BaCr2O5 (C2/m)

The starting structure is that of BaTi2O5 (C2/m), with Ti replaced by Cr.

VASP relaxed the atoms and the lattice in PBE+U, with PBE PAW potentials (O, Cr_pv, Ba_sv_GW), a 520 eV cutoff, Gaussian smearing of 0.05 eV, U = 3.7 eV on Cr d and 6×6×3 k-points along the computed cell's own vectors. r2SCAN was run once at that geometry, with no U, from the same starting spins. Its potential for Cr has the 3p shell in the core. The spins are collinear and spin–orbit coupling is left out, so no moment has an orbital part. An atom's moment is the part within a sphere round it, so the atoms' moments needn't add up to the cell's. In a test, such moments on V to Ni lay typically 0.2 to 0.4 μB from measured ordered moments. In a test, a search of spin orders like the one below ended with antiparallel spins for three in four known antiferromagnets, and with parallel ones for seven in eight ferromagnets.

Computing times, on virtual CPUs of a shared Intel Xeon server
Method | k-points | Work | Runs | Total CPU time
PBE+U (VASP) | 6×6×3 | 1 cell of 24 atoms, relaxed | 9 | 22 h
r2SCAN (VASP) | 6×6×3 | 1 cell of 24 atoms, fixed geometry | 1 | 2.8 h
A total includes any relaxation, mostly from another method's geometry, and further runs for band edges, spin states, other properties or references, whose cells and meshes can differ.

A machine-learned potential finds that the relaxed structure, once disturbed, distorts and gains about 14 meV per atom or more. In a metal, r2SCAN tends to overstate moments. The PBE+U formation energy is against the pure elements, each relaxed by the same method but with no U on Cr. It includes the fitted corrections of Wang et al. (2021) that the Materials Project uses: −0.687 eV for each O and −1.999 eV for each Cr. In a test on known compounds, such values lay typically 0.05 eV per atom from measured enthalpies, and over 0.18 in one case of ten. It doesn't show whether the crystal is stable against other compounds.

The crystal is monoclinic (C2/m). Its 24-atom cell in extended XYZ format, in Å:
24
Lattice="0 -3.875 0 -8.4431 1.9375 -0.0399 2.0944 0 -9.3618" pbc="T T T"
O 0 0 0
O -6.639 -1.938 -2.826
O 0.29 0 -6.576
O -4.519 -1.938 -1.148
O -1.829 0 -8.254
O -3.248 -1.938 -3.764
O -3.1 0 -5.638
O -1.588 -1.938 -6.32
O -4.761 0 -3.082
O -6.306 0 -7.45
O -0.042 -1.938 -1.951
O -5.541 -1.938 -5.579
O -0.807 0 -3.823
O -4.174 -1.938 -7.707
O -2.175 0 -1.695
Cr -4.912 -1.938 -2.733
Cr -1.437 0 -6.669
Cr -2.759 0 -3.553
Cr -3.59 -1.938 -5.848
Cr -0.312 0 -2.029
Cr -6.036 -1.938 -7.372
Ba 1.047 -1.938 -4.681
Ba -6.423 0 -0.148
Ba 0.074 -1.938 -9.254

Spin moments in μB, in the same order of atoms:
PBE+U: −0.05 −0.03 −0.03 −0.11 −0.11 −0.07 −0.07 −0.06 −0.06 −0.10 −0.10 −0.13 −0.13 −0.04 −0.04 1.28 1.28 2.92 2.92 2.28 2.28 0.00 0.00 0.00
r2SCAN: −0.03 0.01 0.01 −0.09 −0.09 −0.06 −0.06 −0.05 −0.05 −0.10 −0.10 −0.12 −0.12 −0.02 −0.02 1.33 1.33 2.76 2.76 2.20 2.20 0.00 0.00 0.00

Net spin moment of the 24-atom cell: PBE+U gives 12.00 μB, r2SCAN gives 12.00 μB
Formation energy: PBE+U gives −2.355 eV/atom
Volume: PBE+U gives 12.78 Å³ per atom

In PBE+U the state given has parallel spins, and no gap or one of under 0.1 eV. Its spins started with sizes of 4 μB on Cr. The crystal was first relaxed from a start with parallel spins, and two other patterns of signs were then tried at that geometry. The first state is the one given. The nearest other had antiparallel spins that cancel, and lay 26 meV per atom of Cr above it. An order that wasn't tried may lie lower. The relaxation kept the symmetry of the atoms and their starting spins. Any distortions of under 0.02 Å were then averaged out.